Relaxed structures: Ba2ZrPbO6

The Zr and Pb atoms of Ba2ZrPbO6 were arranged in different patterns on the sites that they share. All patterns used one cell of 20 atoms with 4 of these sites, and the atoms and the lattice relaxed.

Ba2ZrPbO6 (Fm-3m), relaxed in PBE (VASP):
{"group": "Fm-3m", "cell": {"a": 8.572}, "sites": [["Ba", "8c", 0.25, 0.25, 0.25], ["O", "24e", 0, 0, 0.2446], ["Pb", "4b", 0, 0, 0.5], ["Zr", "4a", 0, 0, 0]]}

Ba2ZrPbO6 (P4/mmm), P4/mmm order with 67% unlike pairs, relaxed in PBE (VASP):
{"group": "P4/mmm", "cell": {"a": 6.052, "c": 4.301}, "sites": [["Ba", "2f", 0, 0.5, 0], ["O", "1a", 0, 0, 0], ["O", "1c", 0.5, 0.5, 0], ["O", "4k", 0.2443, 0.2443, 0.5], ["Pb", "1d", 0.5, 0.5, 0.5], ["Zr", "1b", 0, 0, 0.5]]}

Ba2ZrPbO6 (P4/mmm), P4/mmm order with 33% unlike pairs, relaxed in PBE (VASP):
{"group": "P4/mmm", "cell": {"a": 4.294, "c": 8.55}, "sites": [["Ba", "2h", 0.5, 0.5, 0.2479], ["O", "2e", 0, 0.5, 0.5], ["O", "2f", 0, 0.5, 0], ["O", "2g", 0, 0, 0.2434], ["Pb", "1b", 0, 0, 0.5], ["Zr", "1a", 0, 0, 0]]}
